Orthorhombic WV2IrO8 from first principles

The starting structure is that of VTaO4 (I4_1md), with Ta replaced by equal parts of Ir and W in one ordered arrangement.

How was it computed?
The geometry is from PBEsol (420 eV cutoff) under symmetry constraints. Values from the machine-learned potential MACE-MPA-0 and r2SCAN follow a separate relaxation.

Computing times, on virtual CPUs of a shared AMD EPYC server
Method | k-points | One run
PBEsol | 7×7×7 | 93 s on 1 CPU
r2SCAN | 7×7×7 | 96 s on 1 CPU
HISS | 4×4×4 | 1.8 min on 2 CPUs
HSE06 | 7×7×7 | 1.7 min on 12 CPUs
MACE-MPA-0 | n/a | under 1 s on 1 CPU
PBEsol+DMFT (w2dynamics) | 8×8×8 | not given
One run is the wall time to compute the 12-atom cell from scratch, at fixed geometry with those k-points, plus any analysis of its bands, orbitals and charges, which differs between methods. DMFT's k-points and times are for primitive cells, which can have fewer atoms, and one run covers its bands and all the iterations of its loop.

PBEsol often misses the gap of magnetic compounds like this one. The density of states is a broadened average over interpolated bands, and can be 20% or more from the value at the Fermi level itself. Bulk WV2IrO8 was computed with parallel spins. At its relaxed geometry under PBEsol, the lower of two antiparallel starts ends within 15 meV per magnetic atom, so the true order is left open.

Where are the atoms?
The crystal is orthorhombic (Imm2). Its primitive cell in extended XYZ format, in Å:
12
Lattice="3.314 -3.2818 -2.8375 -3.314 3.2818 -2.8375 3.314 3.2818 2.8375" pbc="T T T"
O 1.354 0 -2.856
O -1.982 3.282 -2.805
O 0 1.87 -1.347
O 3.314 -1.311 -1.449
O 0 4.693 -1.347
O 3.314 1.311 -1.449
O 1.96 3.282 -0.019
O 1.982 3.282 -2.805
V 0 3.282 -0.161
V 0 0 -1.429
W 0 0 -4.263
Ir 0 3.282 -2.77

What is known of its stability?
At 0 K, PBEsol finds no imaginary vibration at the zone centre.

What does the calculation predict?
Property | PBEsol | MACE-MPA-0 | r2SCAN
Formation energy (eV/atom) | −1.974 | n/a | n/a
Spin moment per atom (μB) | 0.17 | n/a | 0.25
Volume per atom (Å³) | 10.29 | 11.15 | n/a
Bulk modulus (GPa) | 238 | 181 | n/a
Density of states within 0.4 eV of E_F (states/eV per atom) | 0.36 | n/a | 0.23
Shear modulus (GPa) | 99 | 72 | n/a

It has no band gap in PBEsol, and the states at the Fermi level are mainly V d. Dynamical mean-field theory (PBEsol+DMFT in w2dynamics; U = 5.8 eV and J = 0.64 eV on V d; a static U of 8 eV on O p) describes the paramagnet at 600 K. Such results depend on U and J, and some true Mott insulators stay metals. The paramagnet is a bad metal, in which d electrons of V scatter too strongly to form quasiparticles, so it has no mass enhancement. It has unscreened d moments of up to 1.6 μB. These are doubtful, since the loop parted the V sites' d counts by 0.3 electrons, which may be an artefact of its fixed density.